Trigonal In3Ga2N5 from first principles

The starting structure is that of InN (F-43m), with 2/5 of the In replaced by Ga in one ordered arrangement.

Method
Structure relaxed by PBE in a DFT program. Also run on that structure: the hybrid HSE06 and r2SCAN+SOC. Relaxed separately: the machine-learned potential PET-OMAD-S.

Computing times, on virtual CPUs of a shared Intel Xeon (Granite Rapids) server
Method | k-points | One run
PBE | 8×8×8 | 1.8 min on 1 CPU
r2SCAN+SOC | 8×8×8 | 8.6 min on 2 CPUs
HSE06 | 5×5×5 | 3.4 min on 2 CPUs
One run is the wall time to compute the 10-atom cell from scratch, at fixed geometry with those k-points, plus any analysis of its bands, orbitals and charges, which differs between methods.

Structure
data_In3Ga2N5
_symmetry_space_group_name_H-M 'R3m'
_symmetry_Int_Tables_number 160
_cell_length_a 3.429
_cell_length_b 3.429
_cell_length_c 42.243
_cell_angle_alpha 90
_cell_angle_beta 90
_cell_angle_gamma 120
loop_
_atom_site_label
_atom_site_fract_x
_atom_site_fract_y
_atom_site_fract_z
N1 0 0 0.9459
N2 0 0 0.5524
N3 0 0 0.1479
N4 0 0 0.7545
N5 0 0 0.3507
Ga1 0 0 0.5985
Ga2 0 0 0.8005
In1 0 0 0.9979
In2 0 0 0.1999
In3 0 0 0.4019

In has 4 N at 2.14 to 2.20 Å; Ga has 4 N at 1.94 to 2.07 Å.

Properties
Property | Method and value
Band gap (eV) | PBE gives 0.00, HSE06 gives 0.90, r2SCAN+SOC gives 0.22
Formation energy (eV/atom) | PBE gives −0.028, PET-OMAD-S gives −0.180
Volume per atom (Å³) | PBE gives 14.33, PET-OMAD-S gives 13.86
Bulk modulus (GPa) | PBE gives 135, PET-OMAD-S gives 144
Shear modulus (GPa) | PBE gives 62, PET-OMAD-S gives 63
Highest TO phonon at Γ (cm⁻¹) | PBE gives 658, PET-OMAD-S gives 674

It has no band gap in PBE.

Stability
At 0 K, PBE finds no imaginary vibration at the zone centre.